Computed properties of Mn2Fe3Ga3 (Pmmm)

The starting structure is a calculated one from the Alexandria database (agm005574210).

The geometry is from r2SCAN (VASP, 500 eV cutoff) under symmetry constraints. Values from PBEsol (VASP) and the machine-learned potential MACE-MPA-0 follow a separate relaxation.

Computing times, on virtual CPUs of a shared Intel Xeon server
Method | k-points | One run
r2SCAN (VASP) | 11×10×5 | not given
r2SCAN (GPAW) | 11×10×5 | 5.2 min on 8 CPUs
PBEsol (VASP) | 11×10×5 | not given
OFR2 (VASP) | 11×10×5 | not given
rMS-RPBEl (VASP) | 11×10×5 | not given
MACE-MPA-0 | n/a | under 1 s on 1 CPU
PBEsol+DMFT (w2dynamics) | 10×10×4 | not given
One run is the wall time to compute the 8-atom cell from scratch, at fixed geometry with those k-points, plus any analysis of its bands, orbitals and charges, which differs between methods. DMFT's k-points and times are for primitive cells, which can have fewer atoms, and one run covers its bands and all the iterations of its loop.

r2SCAN tends to overstate a metal's moments. The formation energy's elemental references include antiferromagnetic fcc Mn. Bulk Mn2Fe3Ga3 was computed with parallel spins. At its relaxed geometry under PBEsol, one antiparallel start ends about 190 meV per magnetic atom higher, and no other order was tried. That test may not hold for r2SCAN, which finds much larger moments.

Formation energy (eV/atom): r2SCAN gives −0.149, PBEsol gives −0.131, MACE-MPA-0 gives −0.118
Spin moment per atom (μB): r2SCAN gives 1.69, PBEsol gives 1.39
Volume per atom (Å³): r2SCAN gives 12.96, PBEsol gives 12.16, MACE-MPA-0 gives 12.91
Bulk modulus (GPa): MACE-MPA-0 gives 122

It has no band gap in r2SCAN, and the states at the Fermi level are mainly Fe d and Mn d. Dynamical mean-field theory (PBEsol+DMFT in w2dynamics; U = 6.6 eV and J = 0.82 eV on Fe d; U = 6 eV and J = 0.76 eV on Mn d) describes the paramagnet at 600 K. Such results depend on U and J. The paramagnet is a bad metal, in which d electrons of Mn and Fe scatter too strongly to form quasiparticles, so it has no mass enhancement. It has unscreened d moments of up to 2.8 μB.

At 0 K, MACE-MPA-0 finds no imaginary vibration in a supercell of 32 atoms.

The crystal is orthorhombic (Pmmm). Its primitive cell in JSON:
{"lattice_angstrom": [[3.6902, 0.0, 0.0], [0.0, 3.6347, 0.0], [0.0, 0.0, 7.7272]], "species": ["Mn", "Mn", "Fe", "Fe", "Fe", "Ga", "Ga", "Ga"], "fractional": [[0.0, 0.0, 0.2511], [0.0, 0.0, 0.7489], [0.5, 0.0, 0.0], [0.0, 0.5, 0.0], [0.0, 0.5, 0.5], [0.5, 0.0, 0.5], [0.5, 0.5, 0.2373], [0.5, 0.5, 0.7627]]}